Relaxed structures: Sr2NiMoO6

One point defect at a time was put into Sr2NiMoO6: Mo-on-Ni antisite; Sr vacancy. The perfect cell has 40 atoms. Its lattice was held, and the atoms relaxed.

Sr2NiMoO6 (I4/m), spin-polarized, relaxed in PBEsol (VASP):
{"group": "I4/m", "cell": {"a": 5.496, "c": 7.88}, "sites": [["Mo", "2a", 0, 0, 0], ["Ni", "2b", 0, 0, 0.5], ["O", "4e", 0, 0, 0.2436], ["O", "8h", 0.2086, 0.7211, 0], ["Sr", "4d", 0, 0.5, 0.25]]}

A neutral Mo-on-Ni antisite in Sr2NiMoO6 (I4/m), 40-atom cell, spin-polarized, relaxed in PBEsol (VASP):
{"group": "I4/m", "cell": {"a": 7.773, "c": 15.759}, "sites": [["Mo", "2b", 0, 0, 0.5], ["Mo", "4c", 0, 0.5, 0], ["Mo", "4e", 0, 0, 0.2517], ["Ni", "2a", 0, 0, 0], ["Ni", "4d", 0, 0.5, 0.25], ["O", "4e", 0, 0, 0.1292], ["O", "4e", 0, 0, 0.3752], ["O", "8g", 0, 0.5, 0.1221], ["O", "8h", 0.036, 0.2515, 0.5], ["O", "8h", 0.0375, 0.2561, 0], ["O", "16i", 0.0335, 0.756, 0.2519], ["Sr", "16i", 0.2428, 0.7563, 0.1275]]}

A neutral Sr vacancy in Sr2NiMoO6 (I4/m), 40-atom cell, spin-polarized, relaxed in PBEsol (VASP):
{"group": "I-4", "cell": {"a": 7.773, "c": 15.759}, "sites": [["Mo", "8g", 0.2435, 0.7437, 0.6275], ["Ni", "8g", 0.2487, 0.7495, 0.8746], ["O", "8g", 0.0022, 0.2302, 0.3762], ["O", "8g", 0.0028, 0.7298, 0.1249], ["O", "8g", 0.0037, 0.2255, 0.8758], ["O", "8g", 0.004, 0.7357, 0.6221], ["O", "8g", 0.2427, 0.2561, 0.2536], ["O", "8g", 0.2459, 0.7499, 0.0033], ["Sr", "2a", 0, 0, 0], ["Sr", "2b", 0, 0, 0.5], ["Sr", "2c", 0, 0.5, 0.25], ["Sr", "4e", 0, 0, 0.2504], ["Sr", "4f", 0, 0.5, 0.005]]}
